Relaxed structures: PtSSe

Sheets with different numbers of (0001) layers were taken from layered PtSSe, stacked as in the bulk. Indices refer to the conventional cell of the ordered crystal (P-3m1). Each sheet stands free in vacuum, and its atoms and in-plane lattice relaxed.

A sheet of PtSSe (P-3m1), 1 layer, relaxed in PBE+D3(BJ) (VASP):
3
Lattice="3.6191 0 0 -1.8095 3.1342 0 0 0 15.4942" pbc="T T F"
Se 1.81 1.045 6.459
Pt 0 0 7.815
S 0 2.089 9.032

A sheet of PtSSe (P-3m1), 2 layers, relaxed in PBE+D3(BJ) (VASP):
6
Lattice="3.6355 0 0 -1.8178 3.1485 0 0 0 20.1196" pbc="T T F"
Se 1.818 1.049 6.405
Pt 0 0 7.761
S 0 2.099 8.95
S 1.818 1.049 11.17
Pt 0 0 12.359
Se 0 2.099 13.714

A sheet of PtSSe (P-3m1), 3 layers, relaxed in PBE+D3(BJ) (VASP):
9
Lattice="3.65 0 0 -1.825 3.161 0 0 0 25.0157" pbc="T T F"
Se 1.825 1.054 6.381
Pt 0 0 7.727
S 0 2.107 8.909
S 1.825 1.054 11.096
Pt 0 0 12.289
Se 0 2.107 13.615
Se 1.825 1.054 16.122
Pt 0 0 17.439
S 0 2.107 18.652

A sheet of PtSSe (P-3m1), 4 layers, relaxed in PBE+D3(BJ) (VASP):
12
Lattice="3.6529 0 0 -1.8265 3.1635 0 0 0 29.6411" pbc="T T F"
Se 1.826 1.055 6.372
Pt 0 0 7.717
S 0 2.109 8.898
S 1.826 1.055 11.078
Pt 0 0 12.27
Se 0 2.109 13.593
Se 1.826 1.055 16.048
Pt 0 0 17.372
S 0 2.109 18.563
S 1.826 1.055 20.743
Pt 0 0 21.924
Se 0 2.109 23.269
